Crystal record: GeSi11 (R3)

The starting structure is that of Si (P6_3/mmc), with 1/12 of the Si replaced by Ge in one ordered arrangement.

How was it computed?
The geometry is from LDA (420 eV cutoff) under symmetry constraints. Values from the machine-learned potential PET-OMat-S and r2SCAN follow a separate relaxation.

Computing times, on virtual CPUs of a shared Intel Xeon (Granite Rapids) server
Method | k-points | One run
LDA | 4×4×4 | 33 s on 1 CPU
r2SCAN | 4×4×4 | 32 s on 1 CPU
PET-OMat-S | n/a | under 1 s on 1 CPU
One run is the wall time to compute the 12-atom cell from scratch, at fixed geometry with those k-points, plus any analysis of its bands, orbitals and charges, which differs between methods.

Where are the atoms?
The crystal is trigonal (R3). Its primitive cell in POSCAR format:
GeSi11
1.0
3.3015 1.9061 6.3081
-3.3015 1.9061 6.3081
0 -3.8122 6.3081
Si Ge
11 1
Direct
0.3538 0.3538 0.3538
0.8532 0.1887 0.521
0.4782 0.4782 0.4782
0.9777 0.3167 0.6413
0.521 0.8532 0.1887
0.1472 0.1472 0.1472
0.6413 0.9777 0.3167
0.6882 0.6882 0.6882
0.1887 0.521 0.8532
0.8128 0.8128 0.8128
0.3167 0.6413 0.9777
0.0212 0.0212 0.0212

What does the calculation predict?
Property | Method and value
Band gap (eV) | LDA gives 0.27, r2SCAN gives 0.60
Formation energy (eV/atom) | LDA gives 0.012, PET-OMat-S gives 0.012, r2SCAN gives 0.016
Volume per atom (Å³) | LDA gives 19.85, PET-OMat-S gives 20.65, r2SCAN gives 20.34
Bulk modulus (GPa) | LDA gives 95, PET-OMat-S gives 85, r2SCAN gives 95
Harmonic-mean electron mass (m_e) | r2SCAN gives 0.274

The tight-binding model GFN1-xTB disagrees on the volume per atom, giving 22.22 Å³.

What is known of its stability?
At 0 K, LDA finds no imaginary vibration at the zone centre.